Relaxed structures: Ca4Pt3

Films of Ca4Pt3 with (10-11) faces were cut to different thicknesses. Each has the bulk's composition, and bare surfaces. The in-plane lattice was held at the bulk's, and all atoms relaxed.

Ca4Pt3 (R-3m), relaxed in PBEsol:
{"group": "R-3m", "cell": {"a": 4.857, "c": 23.725}, "sites": [["Ca", "6c", 0, 0, 0.1249], ["Ca", "6c", 0, 0, 0.3753], ["Pt", "3a", 0, 0, 0], ["Pt", "6c", 0, 0, 0.2511]]}

The (10-11) surface of Ca4Pt3 (R-3m), 4.1 Å film, relaxed in r2SCAN:
7
Lattice="4.9002 0 0 -2.4501 8.1265 0 0 0 16.1087" pbc="T T F"
Ca 2.45 7.397 6.355
Ca 0 4.396 7.272
Pt 0 1.45 7.974
Pt 2.45 5.191 8.134
Pt 0 7.384 8.054
Ca 2.45 2.245 8.837
Ca 2.45 7.371 9.754

The (10-11) surface of Ca4Pt3 (R-3m), 4.1 Å film, relaxed in PBEsol:
7
Lattice="4.8572 0 0 -2.4286 8.0316 0 0 0 16.1087" pbc="T T F"
Ca 2.429 7.314 6.344
Ca 0 4.327 7.263
Pt 0 1.398 7.996
Pt 2.429 5.165 8.113
Pt 0 7.298 8.054
Ca 2.429 2.236 8.846
Ca 2.429 7.281 9.765

The (10-11) surface of Ca4Pt3 (R-3m), 8.3 Å film, relaxed in r2SCAN:
14
Lattice="4.9002 0 0 -2.4501 8.1265 0 0 0 20.2502" pbc="T T F"
Ca 2.45 7.203 6.485
Pt 0 1.693 7.307
Ca 0 4.501 7.41
Pt 0 7.297 8.067
Ca 2.45 2.179 8.537
Pt 2.45 5.302 8.852
Ca 0 0.061 9.701
Ca 0 5.837 10.549
Pt 2.45 0.596 11.398
Ca 2.45 3.719 11.713
Pt 2.45 6.728 12.183
Ca 0 1.397 12.84
Pt 0 4.205 12.943
Ca 0 6.822 13.765

The (10-11) surface of Ca4Pt3 (R-3m), 8.3 Å film, relaxed in PBEsol:
14
Lattice="4.8572 0 0 -2.4286 8.0316 0 0 0 20.2502" pbc="T T F"
Ca 2.429 7.105 6.505
Pt 0 1.648 7.343
Ca 0 4.447 7.426
Pt 0 7.232 8.082
Ca 2.429 2.17 8.559
Pt 2.429 5.276 8.841
Ca 0 0.072 9.714
Ca 0 5.757 10.537
Pt 2.429 0.554 11.409
Ca 2.429 3.659 11.691
Pt 2.429 6.629 12.168
Ca 0 1.383 12.825
Pt 0 4.181 12.908
Ca 0 6.756 13.745

The (10-11) surface of Ca4Pt3 (R-3m), 12.4 Å film, relaxed in r2SCAN:
21
Lattice="4.9002 0 0 -2.4501 8.1265 0 0 0 24.3918" pbc="T T F"
Ca 2.45 7.128 6.481
Pt 0 1.657 7.217
Ca 0 4.481 7.481
Pt 0 7.299 8.06
Ca 2.45 2.145 8.408
Pt 2.45 5.282 8.887
Ca 0 0.083 9.672
Ca 0 5.939 10.611
Pt 2.45 0.75 11.207
Ca 2.45 3.693 11.547
Pt 2.45 6.641 12.196
Ca 0 1.462 12.845
Pt 0 4.405 13.184
Ca 0 7.343 13.781
Ca 2.45 5.073 14.72
Pt 2.45 7.999 15.505
Ca 0 3.01 15.984
Pt 0 5.983 16.332
Ca 2.45 0.674 16.911
Pt 2.45 3.499 17.175
Ca 2.45 6.154 17.911

The (10-11) surface of Ca4Pt3 (R-3m), 12.4 Å film, relaxed in PBEsol:
21
Lattice="4.8572 0 0 -2.4286 8.0316 0 0 0 24.3918" pbc="T T F"
Ca 2.429 7.026 6.519
Pt 0 1.612 7.27
Ca 0 4.429 7.522
Pt 0 7.234 8.091
Ca 2.429 2.14 8.453
Pt 2.429 5.258 8.91
Ca 0 0.096 9.696
Ca 0 5.862 10.618
Pt 2.429 0.717 11.22
Ca 2.429 3.647 11.552
Pt 2.429 6.563 12.196
Ca 0 1.448 12.839
Pt 0 4.379 13.172
Ca 0 7.265 13.774
Ca 2.429 4.999 14.696
Pt 2.429 7.868 15.482
Ca 0 2.955 15.939
Pt 0 5.893 16.301
Ca 2.429 0.666 16.87
Pt 2.429 3.483 17.122
Ca 2.429 6.1 17.873
